Relaxed structures: MgCrO4

One point defect at a time was put into MgCrO4: Mg-on-Cr antisite; O interstitial. The perfect cell has 36 atoms. Its lattice was held, and the atoms relaxed.

A neutral Mg-on-Cr antisite in MgCrO4 (Cmcm), 36-atom cell, spin-polarized, relaxed in PBEsol (Quantum ESPRESSO):
{"group": "C2", "cell": {"a": 13.879, "b": 8.34, "c": 8.406, "beta": 116.07}, "sites": [["Cr", "2b", 0, 0.0618, 0.5], ["Cr", "4c", 0.1661, 0.7698, 0.3337], ["Cr", "4c", 0.1694, 0.5525, 0.8385], ["Mg", "2a", 0, 0.3577, 0], ["Mg", "4c", 0.0814, 0.8982, 0.9164], ["Mg", "4c", 0.091, 0.4221, 0.431], ["Mg", "4c", 0.2418, 0.9212, 0.7346], ["O", "4c", 0.035, 0.1296, 0.9643], ["O", "4c", 0.0691, 0.1737, 0.4321], ["O", "4c", 0.0787, 0.8685, 0.1573], ["O", "4c", 0.0812, 0.9466, 0.6711], ["O", "4c", 0.0844, 0.439, 0.6704], ["O", "4c", 0.0974, 0.6536, 0.9108], ["O", "4c", 0.1013, 0.6659, 0.4179], ["O", "4c", 0.1071, 0.4179, 0.2127], ["O", "4c", 0.2349, 0.6733, 0.772], ["O", "4c", 0.2405, 0.9038, 0.4822], ["O", "4c", 0.2439, 0.9393, 0.995], ["O", "4c", 0.2439, 0.6654, 0.2761]]}

A neutral O interstitial in MgCrO4 (Cmcm), 36-atom cell, relaxed in PBEsol (Quantum ESPRESSO):
37
Lattice="-2.7396 -4.1701 -6.3756 -2.7396 4.1701 -6.3756 5.4791 0 -6.3756" pbc="T T T"
Mg -0.152 0.038 -15.887
O 1.33 0.258 -14.41
O -1.397 0.24 -14.271
O 0.03 -2.031 -13.055
Mg 0.079 0.031 -12.774
O 2.729 -2.112 -12.468
O -0.056 2.075 -12.492
Cr 2.763 -1.17 -11.158
Cr -2.613 -1.136 -11.164
O -4.451 -0.388 -11.159
O -1.094 -0.426 -11.166
O 1.422 -0.172 -11.158
O -3.307 0.497 -11.161
Cr -0.075 3.001 -11.17
O 1.281 3.982 -11.165
O -0.061 2.058 -9.861
O 2.736 -2.097 -9.835
O -2.746 -2.024 -9.82
Mg 0.054 0.002 -9.543
O 0.024 -2.08 -9.314
O 2.65 2.145 -9.301
O -2.737 2.23 -9.223
Cr -0.029 -2.953 -7.96
O -1.37 0.277 -7.994
O 4.083 0.25 -8.036
Cr -2.764 1.219 -7.976
Cr 2.706 1.212 -7.992
O -1.435 -3.879 -7.945
O 1.327 0.254 -7.947
O -0.024 -1.938 -6.717
O -2.809 2.099 -6.624
Mg 5.341 0.008 -6.44
Mg -0.043 0.086 -6.383
O -0.012 2.148 -6.133
O -1.341 -0.207 -4.788
O 1.297 -0.195 -4.793
Mg -0.01 0.082 -3.201
